Relaxed structures: ZnSe

Superlattices of ZnSe and CdSe were built with (111) interfaces. Each has n planes of Zn and then n of Cd, and n was varied. Each stands free: its atoms and lattice relaxed, so the two kinds of layer share one in-plane lattice. The two pure crystals are given unstrained, in the same structure.

ZnSe (F-43m), relaxed in PBEsol (VASP):
{"group": "F-43m", "cell": {"a": 5.638}, "sites": [["Se", "4c", 0.25, 0.25, 0.25], ["Zn", "4a", 0, 0, 0]]}

ZnSe (F-43m), relaxed in r2SCAN (GPAW):
{"group": "F-43m", "cell": {"a": 5.654}, "sites": [["Se", "4c", 0.25, 0.25, 0.25], ["Zn", "4a", 0, 0, 0]]}

ZnSe (F-43m), relaxed in mBEEF (VASP):
{"group": "F-43m", "cell": {"a": 5.727}, "sites": [["Se", "4c", 0.25, 0.25, 0.25], ["Zn", "4a", 0, 0, 0]]}

ZnSe (F-43m), relaxed in BLYP (SIESTA):
{"group": "F-43m", "cell": {"a": 5.875}, "sites": [["Se", "4c", 0.25, 0.25, 0.25], ["Zn", "4a", 0, 0, 0]]}

ZnCdSe2 (R3m), 1 + 1 superlattice, relaxed in PBEsol (VASP):
{"group": "R3m", "cell": {"a": 4.135, "c": 20.456}, "sites": [["Cd", "3a", 0, 0, 0.9981], ["Se", "3a", 0, 0, 0.3816], ["Se", "3a", 0, 0, 0.8697], ["Zn", "3a", 0, 0, 0.5006]]}

ZnCdSe2 (R3m), 1 + 1 superlattice, relaxed in LDA (Quantum ESPRESSO):
{"group": "R3m", "cell": {"a": 4.077, "c": 20.189}, "sites": [["Cd", "3a", 0, 0, 0.0021], ["Se", "3a", 0, 0, 0.1304], ["Se", "3a", 0, 0, 0.6182], ["Zn", "3a", 0, 0, 0.4992]]}

ZnCdSe2 (R3m), 1 + 1 superlattice, relaxed in r2SCAN (GPAW):
{"group": "R3m", "cell": {"a": 4.151, "c": 20.569}, "sites": [["Cd", "3a", 0, 0, 0.9981], ["Se", "3a", 0, 0, 0.3818], ["Se", "3a", 0, 0, 0.8697], ["Zn", "3a", 0, 0, 0.5004]]}

ZnCdSe2 (R3m), 1 + 1 superlattice, relaxed in mBEEF (VASP):
{"group": "R3m", "cell": {"a": 4.19, "c": 20.721}, "sites": [["Cd", "3a", 0, 0, 0.001], ["Se", "3a", 0, 0, 0.1295], ["Se", "3a", 0, 0, 0.6187], ["Zn", "3a", 0, 0, 0.5008]]}

ZnCdSe2 (R3m), 1 + 1 superlattice, relaxed in HSE06 (VASP):
{"group": "R3m", "cell": {"a": 4.176, "c": 20.652}, "sites": [["Cd", "3a", 0, 0, 0.0016], ["Se", "3a", 0, 0, 0.13], ["Se", "3a", 0, 0, 0.6188], ["Zn", "3a", 0, 0, 0.4997]]}

ZnCdSe2 (R3m), 1 + 1 superlattice, relaxed in BLYP (SIESTA):
{"group": "R3m", "cell": {"a": 4.307, "c": 21.214}, "sites": [["Cd", "3a", 0, 0, 0.0012], ["Se", "3a", 0, 0, 0.1299], ["Se", "3a", 0, 0, 0.6192], ["Zn", "3a", 0, 0, 0.4997]]}

ZnCdSe2 (R3m), 2 + 2 superlattice, relaxed in PBEsol (VASP):
{"group": "R3m", "cell": {"a": 4.133, "c": 40.947}, "sites": [["Cd", "3a", 0, 0, 0.7538], ["Cd", "3a", 0, 0, 0.998], ["Se", "3a", 0, 0, 0.0619], ["Se", "3a", 0, 0, 0.3063], ["Se", "3a", 0, 0, 0.5624], ["Se", "3a", 0, 0, 0.818], ["Zn", "3a", 0, 0, 0.2469], ["Zn", "3a", 0, 0, 0.5027]]}

ZnCdSe2 (R3m), 2 + 2 superlattice, relaxed in HSE06 (VASP):
{"group": "R3m", "cell": {"a": 4.173, "c": 41.333}, "sites": [["Cd", "3a", 0, 0, 0.7536], ["Cd", "3a", 0, 0, 0.998], ["Se", "3a", 0, 0, 0.0619], ["Se", "3a", 0, 0, 0.3067], ["Se", "3a", 0, 0, 0.5624], ["Se", "3a", 0, 0, 0.8177], ["Zn", "3a", 0, 0, 0.2471], ["Zn", "3a", 0, 0, 0.5027]]}

ZnCdSe2 (P3m1), 3 + 3 superlattice, relaxed in PBEsol (VASP):
{"group": "P3m1", "cell": {"a": 4.133, "c": 20.476}, "sites": [["Cd", "1a", 0, 0, 0.9904], ["Cd", "1b", "1/3", "2/3", 0.1684], ["Cd", "1c", "2/3", "1/3", 0.3468], ["Se", "1a", 0, 0, 0.1181], ["Se", "1a", 0, 0, 0.6304], ["Se", "1b", "1/3", "2/3", 0.2962], ["Se", "1b", "1/3", "2/3", 0.7857], ["Se", "1c", "2/3", "1/3", 0.475], ["Se", "1c", "2/3", "1/3", 0.9403], ["Zn", "1a", 0, 0, 0.511], ["Zn", "1b", "1/3", "2/3", 0.6664], ["Zn", "1c", "2/3", "1/3", 0.8214]]}

ZnCdSe2 (P3m1), 3 + 3 superlattice, relaxed in HSE06 (VASP):
{"group": "P3m1", "cell": {"a": 4.174, "c": 20.673}, "sites": [["Cd", "1a", 0, 0, 0.9905], ["Cd", "1b", "1/3", "2/3", 0.1681], ["Cd", "1c", "2/3", "1/3", 0.3459], ["Se", "1a", 0, 0, 0.1184], ["Se", "1a", 0, 0, 0.6302], ["Se", "1b", "1/3", "2/3", 0.296], ["Se", "1b", "1/3", "2/3", 0.786], ["Se", "1c", "2/3", "1/3", 0.4741], ["Se", "1c", "2/3", "1/3", 0.9412], ["Zn", "1a", 0, 0, 0.5108], ["Zn", "1b", "1/3", "2/3", 0.6666], ["Zn", "1c", "2/3", "1/3", 0.8222]]}

CdSe (F-43m), relaxed in PBEsol (VASP):
{"group": "F-43m", "cell": {"a": 6.091}, "sites": [["Cd", "4a", 0, 0, 0], ["Se", "4c", 0.25, 0.25, 0.25]]}
